Relaxed structures from a DFT study of Cu on Be's site in BeO (P63mc)

They can include metastable forms and reference structures, such as a clean host or a free molecule. Learned potentials proposed many of the starting structures, and made any amorphous part.

A periodic cell (Be51CuO52, charge +1, net moment 2 μB), relaxed in HSE06:
104
Lattice="6.7271 6.991 0 -2.6908 9.3213 0 4.0363 2.3303 8.741" pbc="T T T"
Be 1.399 3.924 0.018
Be 0.004 6.206 0.002
Be 2.679 6.217 0.002
Be 5.324 6.153 0.015
Be -1.301 8.482 0.013
Be 1.335 8.543 0.001
Be 3.931 8.556 0.013
Be 0.107 10.879 0.016
Be 2.711 10.887 0.004
Be 5.335 10.927 0.016
Be 1.346 13.194 0.004
Be 4.027 13.22 0.003
O 0 6.213 1.649
O -1.342 8.546 1.647
O 5.381 10.879 1.649
O 1.35 3.883 1.654
O 4.035 3.883 1.657
O 2.689 6.215 1.653
O 5.369 6.215 1.652
O 1.34 8.548 1.651
O 4.021 8.548 1.653
O 6.725 8.54 1.727
O 0.012 10.877 1.658
O 2.698 10.882 1.656
O 4.034 13.214 1.651
Be 2.698 3.108 2.198
Be 1.345 5.447 2.189
Be 4.024 5.43 2.195
Be 5.329 7.749 2.215
Be 0.007 7.763 2.192
Be 2.676 7.767 2.193
Be -1.298 10.076 2.214
Be 1.359 10.096 2.193
Be 4.032 10.102 2.193
Be 6.725 10.144 2.21
Be 2.691 12.432 2.191
Be 5.381 12.44 2.188
Be 4.035 14.761 2.188
O 1.344 5.44 3.831
O -0.001 7.769 3.835
O 2.687 7.769 3.837
O 5.375 7.766 3.838
O 8.074 7.767 3.838
O 1.347 10.098 3.836
O 4.037 10.098 3.834
O 6.724 10.101 3.834
O 5.383 12.43 3.83
O 4.038 14.764 3.828
O 2.693 3.109 3.853
O 4.035 5.43 3.853
O 2.688 12.432 3.85
Be 1.336 3.894 4.363
Be 4.037 3.879 4.367
Be 2.682 6.22 4.362
Be 5.388 6.213 4.365
Be 1.342 8.546 4.371
Be 4.029 8.547 4.373
Be 6.725 8.546 4.373
Be 0.003 10.869 4.368
Be 2.692 10.868 4.362
Be 5.374 10.881 4.371
Be 4.047 13.212 4.356
Be 6.727 13.209 4.367
Be 5.383 15.531 4.372
O 2.686 6.223 6.012
O 5.39 6.216 6.011
O 4.036 8.54 6.019
O 6.724 8.547 6.018
O 9.407 8.536 6.013
O 1.343 8.554 6.023
O 2.695 10.866 6.011
O 5.373 10.88 6.017
O 8.049 10.885 6.004
O 4.059 13.213 6
O 6.735 13.213 6.016
O 5.381 15.534 6.018
O 4.035 3.875 6.11
Be 2.616 3.081 6.502
Be 4.036 5.484 6.493
Be 2.683 7.781 6.549
Be 5.383 7.773 6.549
Be 8.059 7.755 6.549
Be 1.342 10.102 6.547
Be 4.041 10.087 6.548
Be 6.704 10.1 6.549
Be 2.765 12.401 6.501
Be 5.404 12.432 6.549
Be 8.068 12.436 6.547
Be 4.046 14.758 6.547
Be 6.729 14.764 6.553
O 6.731 5.427 8.208
O 4.038 5.584 8.171
O 8.045 7.74 8.205
O 2.678 7.789 8.206
O 5.384 7.769 8.204
O 9.189 10.021 8.163
O 4.045 10.071 8.202
O 6.678 10.093 8.203
O 2.921 12.35 8.16
O 5.439 12.429 8.205
O 8.082 12.43 8.206
O 6.731 14.768 8.209
O 8.065 17.123 8.21
Cu 4.037 3.809 8.614

A periodic cell (Be51CuO52, net moment 1 μB), relaxed in HSE06:
104
Lattice="6.7271 6.991 0 -2.6908 9.3213 0 4.0363 2.3303 8.741" pbc="T T T"
Be 1.333 13.183 0
O 0 6.213 1.648
O -1.345 8.543 1.649
O 1.341 8.545 1.649
O 4.032 8.545 1.65
O 5.384 10.882 1.65
O 1.346 3.886 1.654
O 4.032 3.877 1.656
O 2.693 6.216 1.653
O 5.372 6.213 1.655
O 0.002 10.871 1.654
O 2.697 10.878 1.653
O 4.03 13.21 1.653
O 6.725 8.544 1.802
Be 2.69 3.104 2.189
Be 1.346 5.442 2.183
Be 4.03 5.43 2.19
Be 0.001 7.765 2.184
Be 2.686 7.77 2.184
Be 5.356 7.756 2.222
Be -1.325 10.083 2.221
Be 1.351 10.096 2.183
Be 4.04 10.099 2.183
Be 6.726 10.125 2.221
Be 2.688 12.429 2.189
Be 5.38 12.435 2.183
Be 4.033 14.762 2.182
O 2.692 3.107 3.848
O 1.344 5.441 3.828
O 4.034 5.429 3.847
O -0.001 7.766 3.833
O 2.688 7.771 3.831
O 1.347 10.095 3.828
O 4.04 10.096 3.832
O 2.686 12.43 3.846
O 5.382 12.43 3.83
O 4.037 14.761 3.829
O 5.37 7.763 3.855
O 8.081 7.759 3.855
O 6.725 10.111 3.855
Be 1.342 3.893 4.371
Be 4.034 3.881 4.389
Be 2.685 6.22 4.361
Be 5.385 6.212 4.371
Be 1.342 8.545 4.366
Be 4.03 8.544 4.375
Be 6.727 8.546 4.373
Be 0.004 10.867 4.37
Be 2.691 10.867 4.36
Be 5.376 10.881 4.375
Be 4.041 13.209 4.36
Be 6.727 13.206 4.366
Be 5.382 15.528 4.375
O 2.679 6.23 5.999
O 5.397 6.223 6.005
O 1.339 8.548 6.014
O 4.035 8.541 6.02
O 6.73 8.55 6.02
O 9.413 8.528 6.005
O 2.691 10.855 5.999
O 5.373 10.878 6.02
O 8.057 10.886 6.006
O 4.054 13.209 5.999
O 6.732 13.208 6.014
O 5.381 15.527 6.02
O 4.035 3.884 6.092
Be 2.634 3.076 6.535
Be 4.036 5.502 6.534
Be 1.341 10.098 6.549
Be 2.746 12.395 6.53
Be 8.075 12.434 6.549
Be 2.681 7.781 6.553
Be 5.388 7.776 6.555
Be 8.065 7.754 6.554
Be 4.037 10.089 6.555
Be 6.715 10.102 6.554
Be 5.396 12.431 6.553
Be 4.037 14.753 6.551
Be 6.727 14.758 6.554
O 4.037 5.689 8.141
O 9.198 9.971 8.143
O 2.909 12.301 8.139
O 6.717 5.419 8.204
O 8.044 7.719 8.205
O 2.662 7.816 8.204
O 5.405 7.8 8.204
O 4.052 10.062 8.202
O 6.687 10.102 8.203
O 5.436 12.429 8.204
O 8.091 12.431 8.202
O 6.726 14.759 8.207
O 8.061 17.105 8.202
Cu 4.035 3.882 8.699
Be 5.4 6.267 8.735
Be 4.042 8.54 8.735
Be 9.367 8.501 8.736
Be 6.728 8.553 8.737
Be 2.727 10.832 8.733
Be 5.373 10.871 8.735
Be 8.016 10.865 8.734
Be 4.095 13.184 8.736
Be 6.751 13.207 8.739
Be 9.405 13.269 8.734
Be 8.057 15.556 8.74

A periodic cell (Be51CuO52, charge -1), relaxed in HSE06:
104
Lattice="6.7271 6.991 0 -2.6908 9.3213 0 4.0363 2.3303 8.741" pbc="T T T"
Cu 0.007 1.555 0.045
O -0.001 6.212 1.648
O 2.693 6.217 1.649
O 1.341 8.545 1.648
O 1.343 3.885 1.654
O 4.031 3.876 1.651
O 5.372 6.215 1.655
O -1.344 8.545 1.652
O 4.033 8.545 1.653
O 0.001 10.868 1.655
O 2.699 10.876 1.65
O 5.385 10.882 1.654
O 4.03 13.213 1.65
O 6.725 8.545 1.962
Be 2.681 3.099 2.181
Be 1.346 5.436 2.175
Be 4.035 5.434 2.181
Be -0.004 7.767 2.177
Be 2.691 7.772 2.177
Be 5.376 7.768 2.231
Be -1.346 10.095 2.232
Be 1.346 10.098 2.176
Be 4.048 10.095 2.178
Be 6.726 10.101 2.232
Be 2.688 12.429 2.181
Be 5.38 12.43 2.178
Be 4.033 14.772 2.175
O 2.686 3.103 3.836
O 1.345 5.445 3.822
O 4.031 5.431 3.833
O 0.001 7.762 3.831
O 2.684 7.773 3.828
O 1.351 10.093 3.823
O 4.042 10.095 3.832
O 2.69 12.427 3.83
O 5.381 12.433 3.828
O 4.038 14.764 3.825
O 8.098 7.746 3.884
O 5.35 7.753 3.884
O 6.722 10.133 3.885
Be 1.342 3.896 4.375
Be 4.032 3.88 4.379
Be 2.686 6.22 4.358
Be 5.379 6.21 4.375
Be 1.342 8.544 4.365
Be 4.027 8.542 4.384
Be 6.726 8.546 4.358
Be 0.007 10.866 4.375
Be 2.693 10.867 4.357
Be 5.376 10.884 4.384
Be 4.039 13.212 4.357
Be 6.728 13.205 4.365
Be 5.386 15.528 4.382
O 4.036 3.883 6.024
O 2.675 6.229 5.988
O 5.401 6.217 6.001
O 1.339 8.545 6.013
O 4.031 8.541 6.028
O 9.421 8.528 6.001
O 6.732 8.551 6.021
O 2.688 10.852 5.987
O 5.368 10.882 6.028
O 8.06 10.893 6.002
O 4.053 13.213 5.987
O 6.728 13.208 6.013
O 5.383 15.525 6.025
Be 4.036 5.474 6.546
Be 1.343 10.101 6.549
Be 2.722 12.408 6.54
Be 8.078 12.432 6.549
Be 2.66 3.091 6.551
Be 2.683 7.771 6.559
Be 5.39 7.768 6.557
Be 8.072 7.762 6.556
Be 4.03 10.093 6.563
Be 6.723 10.104 6.557
Be 5.385 12.434 6.56
Be 4.034 14.75 6.552
Be 6.727 14.757 6.556
O 4.034 5.708 8.105
O 9.184 9.964 8.11
O 2.925 12.289 8.1
O 6.722 5.421 8.199
O 8.048 7.719 8.205
O 2.659 7.813 8.205
O 5.409 7.799 8.205
O 4.049 10.058 8.207
O 6.686 10.107 8.204
O 5.436 12.433 8.207
O 8.087 12.435 8.196
O 6.728 14.759 8.206
O 8.062 17.099 8.197
Be 5.376 6.237 8.725
Be 4.042 8.535 8.73
Be 9.384 8.537 8.726
Be 6.731 8.555 8.73
Be 2.712 10.865 8.725
Be 5.37 10.874 8.73
Be 8.053 10.861 8.725
Be 4.057 13.18 8.727
Be 6.751 13.204 8.736
Be 9.426 13.238 8.727
Be 5.367 15.515 8.736
Be 8.061 15.557 8.736

A periodic cell (Be51CuO52, charge -2, net moment 1 μB), relaxed in HSE06:
104
Lattice="6.7271 6.991 0 -2.6908 9.3213 0 4.0363 2.3303 8.741" pbc="T T T"
Be -1.374 8.607 0.001
Be 2.718 10.875 0
Cu 0.09 1.481 0.086
O 4.032 3.88 1.649
O 4.027 13.212 1.649
O 1.346 3.891 1.668
O 0.007 6.198 1.654
O 2.691 6.217 1.652
O 5.36 6.21 1.67
O -1.324 8.494 1.68
O 1.343 8.538 1.652
O 4.02 8.546 1.652
O 0.044 10.876 1.668
O 2.712 10.876 1.655
O 5.38 10.892 1.654
Be -1.404 10.123 2.074
Be 2.683 3.092 2.183
Be 1.35 5.435 2.18
Be 4.03 5.431 2.183
Be 0.002 7.755 2.185
Be 2.687 7.773 2.175
O 6.639 8.604 2.177
Be 1.352 10.094 2.175
Be 4.054 10.094 2.183
Be 2.688 12.428 2.175
Be 5.379 12.435 2.175
Be 4.035 14.777 2.175
Be 5.343 7.762 2.256
Be 6.715 10.142 2.267
O 2.684 3.105 3.838
O 4.021 5.42 3.837
O 1.35 5.456 3.83
O 0.007 7.757 3.841
O 2.676 7.772 3.831
O 1.354 10.084 3.818
O 4.049 10.091 3.834
O 2.689 12.428 3.821
O 5.38 12.445 3.823
O 4.029 14.773 3.821
O 5.299 7.725 3.924
O 8.113 7.739 3.871
O 6.721 10.195 3.931
Be 6.724 8.548 4.249
Be 2.691 10.856 4.338
Be 4.045 13.227 4.337
Be 1.347 3.911 4.39
Be 4.026 3.874 4.376
Be 2.686 6.222 4.365
Be 5.367 6.2 4.388
Be 1.339 8.541 4.369
Be 4.015 8.539 4.404
Be -0.004 10.856 4.359
Be 5.369 10.902 4.401
Be 6.728 13.209 4.373
Be 5.387 15.545 4.367
O 2.682 10.827 5.945
O 4.075 13.236 5.943
O 4.039 3.881 6.012
O 2.676 6.227 5.994
O 5.398 6.209 6.011
O 1.338 8.538 6.014
O 4.026 8.544 6.042
O 9.422 8.532 5.993
O 6.726 8.552 6.01
O 5.359 10.887 6.04
O 8.062 10.901 6.009
O 6.729 13.207 6.019
O 5.387 15.533 6.021
Be 2.666 3.094 6.548
Be 8.067 7.775 6.548
Be 1.341 10.102 6.538
Be 2.75 12.396 6.462
Be 4.041 14.754 6.545
Be 4.039 5.459 6.557
Be 2.685 7.769 6.567
Be 5.394 7.768 6.557
Be 4.018 10.102 6.588
Be 6.719 10.096 6.552
Be 5.374 12.436 6.577
Be 8.077 12.433 6.559
Be 6.723 14.759 6.555
O 3.072 12.225 7.938
O 4.018 5.673 8.112
O 9.178 9.991 8.097
O 6.738 5.429 8.188
O 8.059 7.731 8.205
O 2.659 7.808 8.208
O 5.409 7.777 8.21
O 4.049 10.037 8.221
O 6.676 10.099 8.204
O 5.463 12.439 8.216
O 8.09 12.436 8.204
O 6.73 14.76 8.204
O 8.061 17.084 8.179
Be 5.369 6.19 8.734
Be 4.047 8.53 8.734
Be 6.733 8.544 8.724
Be 9.425 8.578 8.736
Be 5.357 10.875 8.727
Be 8.043 10.86 8.721
Be 4.014 13.187 8.731
Be 9.428 13.232 8.73
Be 5.372 15.526 8.73
Be 8.063 15.56 8.734

A periodic cell (Be51CuO52, charge -3), relaxed in HSE06:
104
Lattice="6.7271 6.991 0 -2.6908 9.3213 0 4.0363 2.3303 8.741" pbc="T T T"
Be 1.318 3.848 0.002
Be 0.02 6.196 0.01
Be -0.403 10.916 0.045
Be 2.724 10.862 0.006
O 1.345 3.89 1.685
O 4.033 3.878 1.655
O 0.008 6.199 1.672
O 2.696 6.214 1.665
O 5.367 6.217 1.663
O -1.326 8.503 1.67
O 1.346 8.536 1.663
O 4.024 8.543 1.659
Be -1.478 10.185 1.69
O 0.056 10.888 1.693
O 2.723 10.876 1.669
O 5.391 10.889 1.657
O 4.032 13.219 1.653
Be 2.685 3.08 2.2
Be 1.351 5.437 2.193
Be 4.035 5.426 2.183
Be -0.008 7.778 2.188
Be 2.679 7.773 2.183
Be 1.335 10.094 2.166
Be 4.059 10.093 2.183
Be 2.691 12.427 2.172
Be 5.385 12.438 2.179
Be 4.052 14.796 2.176
Be 5.325 7.75 2.273
O 6.651 8.576 2.317
Be 6.723 10.142 2.272
O 4.021 5.417 3.837
O 1.352 5.458 3.841
O 2.67 7.775 3.841
O 1.348 10.079 3.816
O 4.059 10.086 3.824
O 2.69 12.426 3.815
O 5.381 12.443 3.816
O 4.027 14.785 3.812
O 2.684 3.11 3.854
O 5.261 7.706 3.926
O -0.001 7.756 3.85
O 6.726 10.226 3.928
O 8.112 7.739 4.028
Be 6.745 8.531 3.998
Be 2.687 10.837 4.315
Be 4.056 13.241 4.316
Be 1.348 3.911 4.409
Be 4.026 3.872 4.371
Be 2.684 6.225 4.366
Be 5.369 6.2 4.397
Be 1.327 8.545 4.371
Be 4.013 8.541 4.425
Be -0.019 10.851 4.381
Be 5.373 10.901 4.418
Be 6.724 13.211 4.385
Be 5.383 15.561 4.394
O 2.668 10.798 5.898
O 4.091 13.264 5.893
O 4.05 3.882 6.008
O 2.676 6.231 5.99
O 5.396 6.21 6.013
O 1.33 8.536 6.021
O 9.437 8.545 6.029
O 5.355 10.883 6.042
O 8.071 10.9 6.028
O 6.734 13.206 6.02
O 4.018 8.542 6.054
O 6.712 8.556 6.104
O 5.387 15.516 6.058
Be 2.788 12.378 6.384
Be 4.039 5.471 6.543
Be 8.051 7.779 6.534
Be 1.344 10.104 6.539
Be 2.674 3.094 6.557
Be 2.683 7.776 6.574
Be 5.402 7.779 6.573
Be 4.015 10.125 6.617
Be 6.712 10.08 6.568
Be 5.346 12.423 6.633
Be 8.07 12.436 6.567
Be 4.04 14.748 6.55
Be 6.719 14.748 6.572
O 3.275 12.109 7.762
O 3.998 5.692 8.093
O 9.212 10.008 8.123
O 6.712 5.431 8.189
O 8.069 7.724 8.224
O 2.658 7.808 8.218
O 5.405 7.758 8.239
O 4.088 9.996 8.235
O 6.709 10.083 8.229
O 5.571 12.383 8.209
O 8.118 12.438 8.21
O 6.74 14.762 8.222
O 8.068 17.103 8.183
Cu 4.154 3.817 8.736
Be 6.735 8.534 8.725
Be 9.414 8.565 8.729
Be 5.375 10.883 8.724
Be 8.046 10.865 8.727
Be 2.648 11.027 8.717
Be 9.422 13.241 8.731
Be 5.363 15.504 8.731
Be 8.071 15.574 8.738

A periodic cell (Be51CuO52, charge -2, net moment 1 μB), relaxed in HSE06:
104
Lattice="6.7271 6.991 0 -2.6908 9.3213 0 4.0363 2.3303 8.741" pbc="T T T"
Be -0.064 10.864 0
Be 2.711 10.872 0.005
Cu 0.124 1.517 0.1
O -1.328 8.507 1.65
O 1.352 3.895 1.678
O 4.036 3.879 1.653
O 0.008 6.205 1.661
O 2.695 6.216 1.659
O 5.368 6.212 1.667
O 1.346 8.538 1.656
O 4.019 8.545 1.658
O 0.062 10.88 1.675
O 2.717 10.874 1.661
O 5.381 10.895 1.658
O 4.031 13.214 1.653
Be -1.405 10.145 1.955
Be 2.688 3.093 2.191
Be 1.353 5.437 2.187
Be 4.036 5.428 2.184
Be -0.001 7.767 2.186
Be 2.687 7.771 2.181
O 6.638 8.586 2.238
Be 1.357 10.093 2.183
Be 4.058 10.092 2.187
Be 2.692 12.428 2.179
Be 5.382 12.437 2.181
Be 4.04 14.781 2.176
Be 5.327 7.753 2.267
Be 6.719 10.143 2.259
O 2.688 3.105 3.844
O 4.023 5.417 3.836
O 1.352 5.459 3.836
O 0.007 7.755 3.839
O 2.673 7.771 3.836
O 1.36 10.081 3.824
O 4.054 10.089 3.837
O 2.693 12.424 3.825
O 5.381 12.444 3.827
O 4.034 14.772 3.821
O 5.282 7.71 3.924
O 8.124 7.734 3.905
O 6.728 10.206 3.922
Be 6.733 8.539 4.124
Be 2.695 10.851 4.341
Be 4.047 13.226 4.341
Be 1.352 3.91 4.396
Be 4.029 3.871 4.378
Be 2.688 6.221 4.367
Be 5.369 6.194 4.393
Be 1.337 8.541 4.373
Be 4.014 8.535 4.41
Be -0.006 10.853 4.367
Be 5.376 10.899 4.406
Be 6.728 13.208 4.377
Be 5.39 15.55 4.373
O 2.687 10.821 5.947
O 4.045 3.878 6.013
O 2.676 6.227 5.994
O 5.404 6.202 6.012
O 1.338 8.535 6.02
O 4.027 8.539 6.046
O 9.431 8.535 6.008
O 6.725 8.551 6.035
O 5.362 10.884 6.043
O 8.072 10.896 6.018
O 4.073 13.228 5.95
O 6.732 13.203 6.024
O 5.39 15.526 6.029
Be 8.061 7.778 6.538
Be 1.343 10.099 6.542
Be 2.75 12.388 6.467
Be 4.045 14.75 6.55
Be 2.677 3.093 6.561
Be 4.04 5.463 6.55
Be 2.687 7.767 6.572
Be 5.408 7.767 6.557
Be 4.027 10.093 6.58
Be 6.726 10.083 6.55
Be 5.376 12.434 6.584
Be 8.08 12.43 6.563
Be 6.723 14.755 6.561
O 3.046 12.198 7.948
O 4.012 5.688 8.099
O 9.222 9.999 8.123
O 6.74 5.431 8.191
O 8.067 7.731 8.211
O 2.658 7.805 8.216
O 5.418 7.773 8.22
O 4.063 10.023 8.219
O 6.692 10.103 8.211
O 5.453 12.435 8.219
O 8.087 12.435 8.209
O 6.735 14.76 8.212
O 8.067 17.088 8.188
Be 5.365 6.183 8.74
Be 4.056 8.514 8.74
Be 6.739 8.546 8.728
Be 9.411 8.565 8.734
Be 2.707 10.878 8.714
Be 5.37 10.878 8.731
Be 8.06 10.858 8.728
Be 9.426 13.23 8.732
Be 5.374 15.523 8.733
Be 8.066 15.56 8.739

A periodic cell (Be51CuO52, charge +3, net moment 2 μB), relaxed in HSE06:
104
Lattice="6.7271 6.991 0 -2.6908 9.3213 0 4.0363 2.3303 8.741" pbc="T T T"
Be -0.004 6.206 0.018
Be 2.7 6.231 0.016
Be 1.329 8.543 0.019
Be 2.706 10.886 0.006
Be 1.357 13.184 0.013
Be 4.019 13.207 0.004
Be 1.454 3.962 0.064
Be 5.357 6.088 0.054
Be -1.334 8.408 0.063
Be 3.915 8.593 0.065
Be 0.128 10.912 0.056
Be 5.292 10.967 0.062
O 2.692 6.224 1.647
O 6.721 8.544 1.564
O 2.697 10.871 1.645
O 4.037 13.209 1.646
O 1.357 3.894 1.659
O 4.034 3.879 1.693
O 0.001 6.211 1.651
O 5.381 6.204 1.654
O -1.349 8.528 1.658
O 1.336 8.547 1.652
O 4.021 8.551 1.659
O 0.011 10.873 1.654
O 5.371 10.888 1.661
Be 2.665 3.087 2.176
Be 1.345 5.461 2.2
Be 4.024 5.469 2.163
Be 5.326 7.743 2.193
Be 0.009 7.756 2.207
Be 2.668 7.774 2.204
Be -1.295 10.058 2.191
Be 1.364 10.086 2.201
Be 4.03 10.103 2.212
Be 6.72 10.159 2.187
Be 2.729 12.406 2.155
Be 5.382 12.448 2.205
Be 4.038 14.746 2.212
O 2.694 3.109 3.838
O 1.345 5.439 3.832
O 4.034 5.436 3.833
O 0.001 7.767 3.839
O 2.688 7.764 3.835
O 5.386 7.769 3.811
O 8.07 7.77 3.811
O 1.345 10.095 3.834
O 4.033 10.099 3.837
O 6.728 10.096 3.805
O 2.692 12.427 3.835
O 5.383 12.431 3.838
O 4.036 14.755 3.837
Be 4.041 3.883 3.907
Be 1.332 3.897 4.354
Be 2.672 6.223 4.362
Be 5.4 6.217 4.351
Be 1.342 8.54 4.373
Be 4.03 8.546 4.361
Be 6.729 8.548 4.353
Be 0.005 10.857 4.355
Be 2.686 10.856 4.359
Be 5.375 10.878 4.364
Be 4.052 13.212 4.361
Be 6.727 13.21 4.373
Be 5.385 15.528 4.365
O 2.691 6.217 6.012
O 5.388 6.218 6.002
O 4.038 8.538 6.013
O 6.729 8.547 6.005
O 9.41 8.538 6.007
O 1.339 8.552 6.025
O 2.685 10.873 6.01
O 5.376 10.876 6.016
O 8.065 10.878 6.005
O 4.041 13.206 6.012
O 6.736 13.206 6.026
O 5.376 15.53 6.02
Be 4.04 5.588 6.53
Be 8.055 7.746 6.534
Be 2.678 7.791 6.536
Be 5.389 7.787 6.523
Be 9.284 10.024 6.528
Be 1.34 10.09 6.541
Be 4.045 10.08 6.53
Be 6.703 10.096 6.528
Be 2.818 12.355 6.532
Be 5.408 12.425 6.537
Be 8.07 12.435 6.542
Be 4.044 14.759 6.54
Be 6.726 14.759 6.549
O 4.032 3.885 6.622
O 6.724 5.429 8.223
O 4.055 5.736 8.203
O 8.046 7.742 8.211
O 2.678 7.796 8.204
O 5.382 7.787 8.195
O 9.169 9.951 8.204
O 4.041 10.085 8.199
O 6.702 10.092 8.197
O 2.927 12.288 8.204
O 5.409 12.42 8.206
O 8.093 12.423 8.214
O 6.724 14.759 8.22
O 8.063 17.102 8.214
Cu 4.021 3.897 8.476

A periodic cell (Be51CuO52, charge +2, net moment 3 μB), relaxed in HSE06:
104
Lattice="6.7271 6.991 0 -2.6908 9.3213 0 4.0363 2.3303 8.741" pbc="T T T"
Be 1.432 3.956 0.035
Be 5.353 6.104 0.034
Be 0.004 6.205 0.008
Be 2.695 6.226 0.009
Be -1.324 8.432 0.033
Be 1.332 8.544 0.008
Be 3.93 8.58 0.032
Be 0.105 10.905 0.035
Be 2.695 10.887 0.007
Be 5.303 10.952 0.032
Be 1.355 13.193 0.01
Be 4.022 13.203 0.008
O -1.346 8.541 1.649
O 1.342 8.544 1.65
O 4.031 8.546 1.648
O 5.381 10.88 1.648
O 1.349 3.886 1.653
O 4.034 3.879 1.658
O 0 6.213 1.651
O 2.694 6.217 1.653
O 5.375 6.211 1.652
O 6.726 8.547 1.739
O 0.004 10.873 1.654
O 2.696 10.875 1.652
O 4.032 13.211 1.653
Be 2.698 3.108 2.203
Be 4.022 5.426 2.197
Be 1.347 5.455 2.192
Be 5.305 7.728 2.233
Be 0.011 7.757 2.197
Be 2.674 7.766 2.196
Be -1.275 10.053 2.232
Be 1.363 10.09 2.194
Be 4.031 10.104 2.203
Be 6.725 10.185 2.233
Be 2.693 12.427 2.191
Be 5.378 12.446 2.195
Be 4.035 14.752 2.202
O 2.693 3.109 3.849
O 1.342 5.442 3.828
O 4.034 5.433 3.848
O 0.001 7.766 3.835
O 2.689 7.769 3.833
O 5.375 7.765 3.838
O 8.076 7.764 3.839
O 1.345 10.093 3.83
O 4.036 10.098 3.835
O 6.726 10.104 3.838
O 2.688 12.429 3.847
O 5.384 12.43 3.832
O 4.04 14.758 3.834
Be 4.039 3.883 4.34
Be 1.341 3.899 4.36
Be 2.678 6.223 4.355
Be 5.392 6.21 4.359
Be 1.343 8.542 4.372
Be 4.025 8.55 4.375
Be 6.725 8.546 4.372
Be 0.009 10.865 4.36
Be 2.688 10.864 4.354
Be 5.37 10.883 4.375
Be 4.047 13.206 4.356
Be 6.726 13.208 4.373
Be 5.386 15.523 4.377
O 2.684 6.222 6.008
O 5.391 6.22 6.006
O 1.344 8.549 6.024
O 4.037 8.542 6.02
O 6.727 8.547 6.013
O 9.411 8.535 6.008
O 2.689 10.864 6.009
O 5.379 10.875 6.021
O 8.061 10.88 6.008
O 4.045 13.208 6.01
O 6.73 13.207 6.024
O 5.379 15.533 6.023
O 4.034 3.886 6.085
Be 2.644 3.082 6.442
Be 4.036 5.491 6.443
Be 2.734 12.402 6.44
Be 2.685 7.781 6.542
Be 5.386 7.778 6.541
Be 8.061 7.757 6.544
Be 1.341 10.091 6.541
Be 4.042 10.089 6.54
Be 6.713 10.097 6.542
Be 5.395 12.427 6.542
Be 8.066 12.436 6.54
Be 4.044 14.76 6.542
Be 6.728 14.759 6.55
O 6.724 5.43 8.213
O 4.041 5.613 8.157
O 2.681 7.786 8.205
O 5.391 7.78 8.204
O 8.057 7.751 8.207
O 9.267 10.009 8.155
O 4.041 10.081 8.202
O 6.708 10.099 8.204
O 2.832 12.344 8.155
O 5.4 12.428 8.206
O 8.081 12.427 8.211
O 6.727 14.758 8.21
O 8.067 17.097 8.213
Cu 4.031 3.886 8.662

A periodic cell (Be51CuO52, charge +3, net moment 2 μB), relaxed in DD-RSH-CAM:
104
Lattice="6.7271 6.991 0 -2.6908 9.3213 0 4.0363 2.3303 8.741" pbc="T T T"
Be 0.009 6.204 0.016
Be 2.69 6.234 0.01
Be 1.327 8.537 0.016
Be 2.702 10.888 0.004
Be 1.355 13.187 0.007
Be 4.02 13.206 0.003
Be 1.485 3.99 0.068
Be 5.349 6.048 0.065
Be -1.329 8.364 0.076
Be 3.872 8.62 0.077
Be 0.163 10.924 0.067
Be 5.252 10.99 0.074
O 0.001 6.212 1.649
O 2.688 6.225 1.645
O 1.34 8.545 1.649
O 6.724 8.546 1.643
O 2.697 10.87 1.642
O 4.038 13.208 1.643
O 1.353 3.89 1.654
O 4.034 3.88 1.693
O 5.379 6.207 1.653
O -1.348 8.528 1.66
O 4.023 8.555 1.66
O 0.008 10.873 1.654
O 5.371 10.885 1.66
Be 2.732 12.403 2.149
Be 2.66 3.086 2.173
Be 1.341 5.46 2.2
Be 4.02 5.477 2.16
Be 0.012 7.757 2.209
Be 2.671 7.772 2.206
Be 5.348 7.758 2.209
Be -1.32 10.07 2.208
Be 1.361 10.082 2.2
Be 4.031 10.102 2.217
Be 6.718 10.136 2.209
Be 5.388 12.445 2.206
Be 4.038 14.748 2.211
O 2.693 3.107 3.83
O 1.346 5.441 3.829
O 4.035 5.434 3.825
O -0.001 7.765 3.841
O 2.687 7.767 3.836
O 5.384 7.767 3.824
O 8.073 7.767 3.824
O 1.346 10.096 3.83
O 4.035 10.098 3.84
O 6.727 10.101 3.824
O 2.691 12.427 3.824
O 5.38 12.432 3.837
O 4.037 14.758 3.833
Be 4.04 3.882 3.872
Be 1.329 3.901 4.349
Be 5.399 6.22 4.35
Be 2.672 6.225 4.351
Be 1.339 8.541 4.368
Be 4.032 8.542 4.365
Be 6.729 8.547 4.361
Be 0.004 10.852 4.351
Be 2.687 10.855 4.35
Be 5.376 10.879 4.365
Be 4.051 13.215 4.351
Be 6.726 13.209 4.368
Be 5.387 15.531 4.367
O 2.688 6.216 6
O 5.387 6.212 5.999
O 4.036 8.539 6.017
O 6.732 8.548 6.016
O 9.415 8.542 6.001
O 1.34 8.552 6.024
O 2.685 10.872 5.999
O 5.374 10.878 6.018
O 8.07 10.881 5.997
O 4.038 13.205 6.003
O 6.735 13.208 6.024
O 5.376 15.527 6.023
Be 4.036 5.572 6.493
Be 8.056 7.744 6.53
Be 2.679 7.791 6.533
Be 5.391 7.787 6.526
Be 9.3 10.034 6.492
Be 1.341 10.093 6.531
Be 4.045 10.078 6.53
Be 6.703 10.101 6.526
Be 2.804 12.36 6.495
Be 5.41 12.426 6.533
Be 8.069 12.436 6.531
Be 4.043 14.756 6.53
Be 6.727 14.76 6.546
O 4.035 3.885 6.695
O 6.719 5.421 8.226
O 4.043 5.821 8.165
O 8.05 7.735 8.215
O 2.675 7.798 8.207
O 5.394 7.786 8.201
O 9.081 9.912 8.165
O 4.042 10.077 8.204
O 6.706 10.1 8.2
O 3.017 12.232 8.166
O 5.416 12.424 8.208
O 8.095 12.427 8.216
O 6.724 14.76 8.222
O 8.062 17.108 8.216
Cu 4.033 3.887 8.575
